Relaxed structures: C2Cl4N3P

Hydrostatic pressure was applied to C2Cl4N3P. The atoms and the lattice relaxed at each pressure.

C2Cl4N3P (Cmcm), relaxed in HSE06+D3 (VASP):
{"group": "Cmcm", "cell": {"a": 7.29, "b": 12.878, "c": 8.769}, "sites": [["C", "8f", 0, 0.2262, 0.621], ["Cl", "8f", 0, 0.3019, 0.0408], ["Cl", "8g", 0.2131, 0.0374, 0.25], ["N", "4c", 0, 0.2807, 0.75], ["N", "8f", 0, 0.1259, 0.5985], ["P", "4c", 0, 0.0556, 0.75]]}

C2Cl4N3P (Cmcm), relaxed in rVV10 (our DFT code):
{"group": "Cmcm", "cell": {"a": 6.966, "b": 12.744, "c": 8.568}, "sites": [["C", "8f", 0, 0.2247, 0.6168], ["Cl", "8f", 0, 0.3038, 0.0514], ["Cl", "8g", 0.2281, 0.0447, 0.25], ["N", "4c", 0, 0.2802, 0.75], ["N", "8f", 0, 0.1228, 0.5917], ["P", "4c", 0, 0.0508, 0.75]]}

C2Cl4N3P (Cmcm), relaxed in r2SCAN+rVV10 (our DFT code):
{"group": "Cmcm", "cell": {"a": 6.93, "b": 12.789, "c": 8.569}, "sites": [["C", "8f", 0, 0.2205, 0.6181], ["Cl", "8f", 0, 0.2983, 0.0486], ["Cl", "8g", 0.2262, 0.0451, 0.25], ["N", "4c", 0, 0.2757, 0.75], ["N", "8f", 0, 0.1197, 0.5938], ["P", "4c", 0, 0.0488, 0.75]]}

C2Cl4N3P (Cmcm), relaxed in LDA (SIESTA):
{"group": "Cmcm", "cell": {"a": 6.519, "b": 12.4, "c": 8.234}, "sites": [["C", "8f", 0, 0.2186, 0.6108], ["Cl", "8f", 0, 0.3001, 0.0607], ["Cl", "8g", 0.2416, 0.0572, 0.25], ["N", "4c", 0, 0.2754, 0.75], ["N", "8f", 0, 0.1134, 0.5857], ["P", "4c", 0, 0.0405, 0.75]]}

C2Cl4N3P (Cmcm), at 0.5 GPa, relaxed in HSE06+D3 (VASP):
{"group": "Cmcm", "cell": {"a": 7.105, "b": 12.782, "c": 8.604}, "sites": [["C", "8f", 0, 0.2266, 0.6185], ["Cl", "8f", 0, 0.303, 0.046], ["Cl", "8g", 0.2187, 0.0385, 0.25], ["N", "4c", 0, 0.2815, 0.75], ["N", "8f", 0, 0.1257, 0.5956], ["P", "4c", 0, 0.0549, 0.75]]}

C2Cl4N3P (Cmcm), at 0.5 GPa, relaxed in rVV10 (our DFT code):
{"group": "Cmcm", "cell": {"a": 6.86, "b": 12.681, "c": 8.477}, "sites": [["C", "8f", 0, 0.2249, 0.6153], ["Cl", "8f", 0, 0.3048, 0.0542], ["Cl", "8g", 0.2316, 0.0453, 0.25], ["N", "4c", 0, 0.2805, 0.75], ["N", "8f", 0, 0.1227, 0.59], ["P", "4c", 0, 0.0504, 0.75]]}

C2Cl4N3P (Cmcm), at 0.5 GPa, relaxed in r2SCAN+D3(BJ) (our DFT code):
{"group": "Cmcm", "cell": {"a": 6.874, "b": 12.726, "c": 8.503}, "sites": [["C", "8f", 0, 0.2219, 0.617], ["Cl", "8f", 0, 0.3001, 0.0507], ["Cl", "8g", 0.228, 0.0447, 0.25], ["N", "4c", 0, 0.2772, 0.75], ["N", "8f", 0, 0.1206, 0.5927], ["P", "4c", 0, 0.0494, 0.75]]}

C2Cl4N3P (Cmcm), at 0.5 GPa, relaxed in r2SCAN+rVV10 (our DFT code):
{"group": "Cmcm", "cell": {"a": 6.815, "b": 12.707, "c": 8.466}, "sites": [["C", "8f", 0, 0.2212, 0.6165], ["Cl", "8f", 0, 0.2998, 0.0518], ["Cl", "8g", 0.2301, 0.0456, 0.25], ["N", "4c", 0, 0.2766, 0.75], ["N", "8f", 0, 0.1199, 0.5919], ["P", "4c", 0, 0.0486, 0.75]]}

C2Cl4N3P (Cmcm), at 0.5 GPa, relaxed in LDA (SIESTA):
{"group": "Cmcm", "cell": {"a": 6.471, "b": 12.355, "c": 8.189}, "sites": [["C", "8f", 0, 0.2192, 0.61], ["Cl", "8f", 0, 0.3014, 0.0619], ["Cl", "8g", 0.2433, 0.0571, 0.25], ["N", "4c", 0, 0.276, 0.75], ["N", "8f", 0, 0.1137, 0.5847], ["P", "4c", 0, 0.0407, 0.75]]}

C2Cl4N3P (Cmcm), at 1 GPa, relaxed in HSE06+D3 (VASP):
{"group": "Cmcm", "cell": {"a": 6.979, "b": 12.693, "c": 8.494}, "sites": [["C", "8f", 0, 0.2268, 0.6168], ["Cl", "8f", 0, 0.3039, 0.0494], ["Cl", "8g", 0.2227, 0.0397, 0.25], ["N", "4c", 0, 0.282, 0.75], ["N", "8f", 0, 0.1253, 0.5936], ["P", "4c", 0, 0.054, 0.75]]}

C2Cl4N3P (Cmcm), at 1 GPa, relaxed in rVV10 (our DFT code):
{"group": "Cmcm", "cell": {"a": 6.776, "b": 12.629, "c": 8.407}, "sites": [["C", "8f", 0, 0.225, 0.6142], ["Cl", "8f", 0, 0.3054, 0.0562], ["Cl", "8g", 0.2344, 0.0458, 0.25], ["N", "4c", 0, 0.2807, 0.75], ["N", "8f", 0, 0.1224, 0.5886], ["P", "4c", 0, 0.05, 0.75]]}

C2Cl4N3P (Cmcm), at 1 GPa, relaxed in r2SCAN+D3(BJ) (our DFT code):
{"group": "Cmcm", "cell": {"a": 6.777, "b": 12.661, "c": 8.422}, "sites": [["C", "8f", 0, 0.2221, 0.6158], ["Cl", "8f", 0, 0.3009, 0.0532], ["Cl", "8g", 0.2312, 0.0454, 0.25], ["N", "4c", 0, 0.2775, 0.75], ["N", "8f", 0, 0.1204, 0.5912], ["P", "4c", 0, 0.0489, 0.75]]}

C2Cl4N3P (Cmcm), at 1 GPa, relaxed in r2SCAN+rVV10 (our DFT code):
{"group": "Cmcm", "cell": {"a": 6.729, "b": 12.643, "c": 8.393}, "sites": [["C", "8f", 0, 0.2213, 0.6154], ["Cl", "8f", 0, 0.3005, 0.0541], ["Cl", "8g", 0.233, 0.0464, 0.25], ["N", "4c", 0, 0.2769, 0.75], ["N", "8f", 0, 0.1196, 0.5904], ["P", "4c", 0, 0.0481, 0.75]]}

C2Cl4N3P (Cmcm), at 1 GPa, relaxed in LDA (SIESTA):
{"group": "Cmcm", "cell": {"a": 6.429, "b": 12.313, "c": 8.151}, "sites": [["C", "8f", 0, 0.2198, 0.6093], ["Cl", "8f", 0, 0.3026, 0.0629], ["Cl", "8g", 0.2447, 0.057, 0.25], ["N", "4c", 0, 0.2767, 0.75], ["N", "8f", 0, 0.114, 0.5838], ["P", "4c", 0, 0.0409, 0.75]]}

C2Cl4N3P (Cmcm), at 1.5 GPa, relaxed in HSE06+D3 (VASP):
{"group": "Cmcm", "cell": {"a": 6.878, "b": 12.614, "c": 8.414}, "sites": [["C", "8f", 0, 0.2266, 0.6156], ["Cl", "8f", 0, 0.3045, 0.0519], ["Cl", "8g", 0.226, 0.041, 0.25], ["N", "4c", 0, 0.2821, 0.75], ["N", "8f", 0, 0.1246, 0.5921], ["P", "4c", 0, 0.0529, 0.75]]}

C2Cl4N3P (Cmcm), at 1.5 GPa, relaxed in rVV10 (our DFT code):
{"group": "Cmcm", "cell": {"a": 6.709, "b": 12.582, "c": 8.35}, "sites": [["C", "8f", 0, 0.225, 0.6133], ["Cl", "8f", 0, 0.3059, 0.0579], ["Cl", "8g", 0.2367, 0.0464, 0.25], ["N", "4c", 0, 0.2808, 0.75], ["N", "8f", 0, 0.1221, 0.5874], ["P", "4c", 0, 0.0495, 0.75]]}

C2Cl4N3P (Cmcm), at 1.5 GPa, relaxed in r2SCAN+D3(BJ) (our DFT code):
{"group": "Cmcm", "cell": {"a": 6.7, "b": 12.607, "c": 8.358}, "sites": [["C", "8f", 0, 0.2221, 0.6148], ["Cl", "8f", 0, 0.3015, 0.0551], ["Cl", "8g", 0.2338, 0.0461, 0.25], ["N", "4c", 0, 0.2777, 0.75], ["N", "8f", 0, 0.1201, 0.5899], ["P", "4c", 0, 0.0483, 0.75]]}

C2Cl4N3P (Cmcm), at 1.5 GPa, relaxed in r2SCAN+rVV10 (our DFT code):
{"group": "Cmcm", "cell": {"a": 6.658, "b": 12.591, "c": 8.333}, "sites": [["C", "8f", 0, 0.2214, 0.6144], ["Cl", "8f", 0, 0.3011, 0.0558], ["Cl", "8g", 0.2354, 0.047, 0.25], ["N", "4c", 0, 0.2771, 0.75], ["N", "8f", 0, 0.1193, 0.5892], ["P", "4c", 0, 0.0476, 0.75]]}

C2Cl4N3P (Cmcm), at 1.5 GPa, relaxed in LDA (SIESTA):
{"group": "Cmcm", "cell": {"a": 6.394, "b": 12.274, "c": 8.113}, "sites": [["C", "8f", 0, 0.2203, 0.6086], ["Cl", "8f", 0, 0.3036, 0.0639], ["Cl", "8g", 0.246, 0.057, 0.25], ["N", "4c", 0, 0.2771, 0.75], ["N", "8f", 0, 0.1142, 0.5829], ["P", "4c", 0, 0.041, 0.75]]}

C2Cl4N3P (Cmcm), at 2 GPa, relaxed in HSE06+D3 (VASP):
{"group": "Cmcm", "cell": {"a": 6.789, "b": 12.568, "c": 8.349}, "sites": [["C", "8f", 0, 0.2262, 0.6146], ["Cl", "8f", 0, 0.3046, 0.0539], ["Cl", "8g", 0.229, 0.042, 0.25], ["N", "4c", 0, 0.2818, 0.75], ["N", "8f", 0, 0.1239, 0.5908], ["P", "4c", 0, 0.052, 0.75]]}

C2Cl4N3P (Cmcm), at 2 GPa, relaxed in rVV10 (our DFT code):
{"group": "Cmcm", "cell": {"a": 6.652, "b": 12.539, "c": 8.301}, "sites": [["C", "8f", 0, 0.2249, 0.6125], ["Cl", "8f", 0, 0.3064, 0.0592], ["Cl", "8g", 0.2386, 0.0471, 0.25], ["N", "4c", 0, 0.2808, 0.75], ["N", "8f", 0, 0.1217, 0.5864], ["P", "4c", 0, 0.049, 0.75]]}

C2Cl4N3P (Cmcm), at 2 GPa, relaxed in r2SCAN+rVV10 (our DFT code):
{"group": "Cmcm", "cell": {"a": 6.602, "b": 12.541, "c": 8.281}, "sites": [["C", "8f", 0, 0.2215, 0.6136], ["Cl", "8f", 0, 0.3017, 0.0573], ["Cl", "8g", 0.2374, 0.0476, 0.25], ["N", "4c", 0, 0.2772, 0.75], ["N", "8f", 0, 0.119, 0.5881], ["P", "4c", 0, 0.0471, 0.75]]}

C2Cl4N3P (Cmcm), at 2 GPa, relaxed in LDA (SIESTA):
{"group": "Cmcm", "cell": {"a": 6.359, "b": 12.242, "c": 8.081}, "sites": [["C", "8f", 0, 0.2205, 0.608], ["Cl", "8f", 0, 0.3043, 0.0646], ["Cl", "8g", 0.2472, 0.0572, 0.25], ["N", "4c", 0, 0.2773, 0.75], ["N", "8f", 0, 0.1142, 0.5821], ["P", "4c", 0, 0.0409, 0.75]]}
